Relaxed structures: LiFeAs

In LiFeAs, the spins of the Fe atoms were started parallel, alternating in sign from one plane of Fe to the next, or absent. The atoms, the lattice and the sizes of the moments relaxed in each state.

LiFeAs (P4/nmm), spins ferromagnetic, relaxed in PBE (VASP):
{"group": "P4/nmm", "origin": 2, "cell": {"a": 3.78, "c": 6.122}, "sites": [["As", "2c", 0.25, 0.25, 0.7254], ["Fe", "2b", 0.25, 0.75, 0.5], ["Li", "2c", 0.25, 0.25, 0.1667]]}

LiFeAs (P4/nmm), spins alternating (001) planes, relaxed in PBE (VASP):
{"group": "P4/nmm", "origin": 2, "cell": {"a": 3.777, "c": 6.127}, "sites": [["As", "2c", 0.25, 0.25, 0.7258], ["Fe", "2b", 0.25, 0.75, 0.5], ["Li", "2c", 0.25, 0.25, 0.1668]]}

LiFeAs (P4/nmm), spins alternating (100) planes, relaxed in PBE (VASP):
{"group": "P4/nmm", "origin": 2, "cell": {"a": 3.786, "c": 6.109}, "sites": [["As", "2c", 0.25, 0.25, 0.2758], ["Fe", "2b", 0.25, 0.75, 0.5], ["Li", "2c", 0.25, 0.25, 0.8332]]}

LiFeAs (started in P4/nmm), spins alternating (110) planes, relaxed in PBE (VASP):
{"group": "Cmme", "cell": {"a": 5.259, "b": 5.403, "c": 6.23}, "sites": [["As", "4g", 0, 0.25, 0.268], ["Fe", "4b", 0.25, 0, 0.5], ["Li", "4g", 0, 0.25, 0.8354]]}

LiFeAs (P4/nmm), no spin, relaxed in PBE (VASP):
{"group": "P4/nmm", "origin": 2, "cell": {"a": 3.786, "c": 6.108}, "sites": [["As", "2c", 0.25, 0.25, 0.7242], ["Fe", "2b", 0.25, 0.75, 0.5], ["Li", "2c", 0.25, 0.25, 0.1668]]}
